Crystal record: PtIr2Al6 (Pmmm)

PtIr2Al6 was derived from PtCu2Al6 (Pmmm; itself made from Al2Cu by substitution) by replacing Cu by Ir.

Method
VASP relaxed the cell in PBEsol, with PBE PAW potentials (Al, Ir, Pt), a 500 eV cutoff, Gaussian smearing of 0.1 eV. A copy was also relaxed with the machine-learned potential MACE-MPA-0.

Computing times, on virtual CPUs of a shared server
Method | k-points | One run
PBEsol (VASP) | 11×8×3 | 3.8 min on 1 CPU
MACE-MPA-0 | n/a | under 1 s on 1 CPU
One run is the wall time to compute the 9-atom cell from scratch, at fixed geometry with those k-points, plus any analysis of its bands, orbitals and charges, which differs between methods.

A machine-learned potential finds that this structure, once disturbed, distorts and gains at least 14 meV per atom. The density of states is a broadened average over interpolated bands, and can be 20% or more from the value at the Fermi level itself.

Structure
data_PtIr2Al6
_symmetry_space_group_name_H-M 'Pmmm'
_symmetry_Int_Tables_number 47
_cell_length_a 2.804
_cell_length_b 4.265
_cell_length_c 12.825
_cell_angle_alpha 90
_cell_angle_beta 90
_cell_angle_gamma 90
loop_
_atom_site_label
_atom_site_fract_x
_atom_site_fract_y
_atom_site_fract_z
Al1 0.5 0.5 0.1729
Al2 0.5 0 0
Al3 0.5 0 0.3305
Al4 0.5 0.5 0.5
Ir1 0 0 0.1649
Pt1 0 0 0.5

Properties
Property | Method and value
Formation energy (eV/atom) | PBEsol gives −0.619, MACE-MPA-0 gives −0.651
Volume per atom (Å³) | PBEsol gives 17.04, MACE-MPA-0 gives 17.22
Bulk modulus (GPa) | MACE-MPA-0 gives 151
Density of states at E_F (states/eV per atom) | PBEsol gives 0.40

It has no band gap in PBEsol.

Stability
At 0 K, MACE-MPA-0 finds it unstable, with imaginary vibration in a supercell of 72 atoms (down to 78i cm⁻¹).